Relaxed structures: TaRhNi4

One point defect at a time was put into TaRhNi4: Rh-on-Ni antisite; Rh vacancy; Ta vacancy. The perfect cell has 24 atoms. Its lattice was held, and the atoms relaxed.

TaRhNi4 (F-43m), relaxed in LDA (our DFT code):
{"group": "F-43m", "cell": {"a": 6.508}, "sites": [["Ni", "16e", 0.1244, 0.1244, 0.3756], ["Rh", "4d", 0.25, 0.25, 0.75], ["Ta", "4a", 0, 0, 0]]}

A neutral Rh-on-Ni antisite in TaRhNi4 (F-43m), 24-atom cell, relaxed in r2SCAN (our DFT code):
{"group": "R3m", "cell": {"a": 9.315, "c": 11.409}, "sites": [["Ni", "9b", 0.0843, 0.1686, 0.796], ["Ni", "9b", 0.1667, 0.0833, 0.4545], ["Ni", "9b", 0.1667, 0.3334, 0.9577], ["Ni", "18c", 0.0835, 0.4161, 0.7921], ["Rh", "3a", 0, 0, 0.2493], ["Rh", "3a", 0, 0, 0.6238], ["Rh", "9b", 0.1692, 0.3383, 0.5832], ["Ta", "3a", 0, 0, 0.0009], ["Ta", "9b", 0.0018, 0.5009, 0.9997]]}

A neutral Rh-on-Ni antisite in TaRhNi4 (F-43m), 24-atom cell, relaxed in PBEsol (VASP):
{"group": "R3m", "cell": {"a": 9.285, "c": 11.372}, "sites": [["Ni", "9b", 0.0842, 0.1684, 0.7959], ["Ni", "9b", 0.1667, 0.3334, 0.9578], ["Ni", "9b", 0.1668, 0.0834, 0.4546], ["Ni", "18c", 0.0835, 0.4162, 0.7921], ["Rh", "3a", 0, 0, 0.2493], ["Rh", "3a", 0, 0, 0.6239], ["Rh", "9b", 0.1689, 0.3377, 0.5832], ["Ta", "3a", 0, 0, 0.001], ["Ta", "9b", 0.0019, 0.5009, 0.9997]]}

A neutral Rh-on-Ni antisite in TaRhNi4 (F-43m), 24-atom cell, relaxed in LDA (our DFT code):
{"group": "R3m", "cell": {"a": 9.204, "c": 11.273}, "sites": [["Ni", "9b", 0, 0.5, 0.6245], ["Ni", "9b", 0.0843, 0.1685, 0.796], ["Ni", "9b", 0.1669, 0.0834, 0.4545], ["Ni", "18c", 0.0835, 0.4162, 0.7921], ["Rh", "3a", 0, 0, 0.2493], ["Rh", "3a", 0, 0, 0.6239], ["Rh", "9b", 0.1689, 0.3378, 0.5832], ["Ta", "3a", 0, 0, 0.001], ["Ta", "9b", 0.0023, 0.5011, 0.9997]]}

A neutral Rh vacancy in TaRhNi4 (F-43m), 24-atom cell, relaxed in r2SCAN (our DFT code):
{"group": "P-43m", "cell": {"a": 6.587}, "sites": [["Ni", "4e", 0.1264, 0.1264, 0.1264], ["Ni", "12i", 0.1275, 0.3759, 0.3759], ["Rh", "3d", 0, 0, 0.5], ["Ta", "4e", 0.2477, 0.2477, 0.7523]]}

A neutral Rh vacancy in TaRhNi4 (F-43m), 24-atom cell, relaxed in PBEsol (VASP):
{"group": "P-43m", "cell": {"a": 6.565}, "sites": [["Ni", "4e", 0.1263, 0.1263, 0.1263], ["Ni", "12i", 0.1269, 0.3756, 0.3756], ["Rh", "3d", 0, 0, 0.5], ["Ta", "4e", 0.2475, 0.2475, 0.7525]]}

A neutral Rh vacancy in TaRhNi4 (F-43m), 24-atom cell, relaxed in LDA (our DFT code):
{"group": "P-43m", "cell": {"a": 6.508}, "sites": [["Ni", "4e", 0.1262, 0.1262, 0.1262], ["Ni", "12i", 0.127, 0.3756, 0.3756], ["Rh", "3d", 0, 0, 0.5], ["Ta", "4e", 0.2479, 0.2479, 0.7521]]}

A neutral Ta vacancy in TaRhNi4 (F-43m), 24-atom cell, spin-polarized, relaxed in r2SCAN (our DFT code):
{"group": "P-43m", "cell": {"a": 6.587}, "sites": [["Ni", "4e", 0.3752, 0.3752, 0.3752], ["Ni", "12i", 0.1244, 0.1244, 0.3762], ["Rh", "4e", 0.2524, 0.2524, 0.7476], ["Ta", "3c", 0, 0.5, 0.5]]}

A neutral Ta vacancy in TaRhNi4 (F-43m), 24-atom cell, spin-polarized, relaxed in PBEsol (VASP):
{"group": "P-43m", "cell": {"a": 6.565}, "sites": [["Ni", "4e", 0.3748, 0.3748, 0.3748], ["Ni", "12i", 0.1241, 0.1241, 0.3752], ["Rh", "4e", 0.253, 0.253, 0.747], ["Ta", "3c", 0, 0.5, 0.5]]}

A neutral Ta vacancy in TaRhNi4 (F-43m), 24-atom cell, spin-polarized, relaxed in LDA (our DFT code):
{"group": "P-43m", "cell": {"a": 6.508}, "sites": [["Ni", "4e", 0.3748, 0.3748, 0.3748], ["Ni", "12i", 0.124, 0.124, 0.3751], ["Rh", "4e", 0.2526, 0.2526, 0.7474], ["Ta", "3c", 0, 0.5, 0.5]]}
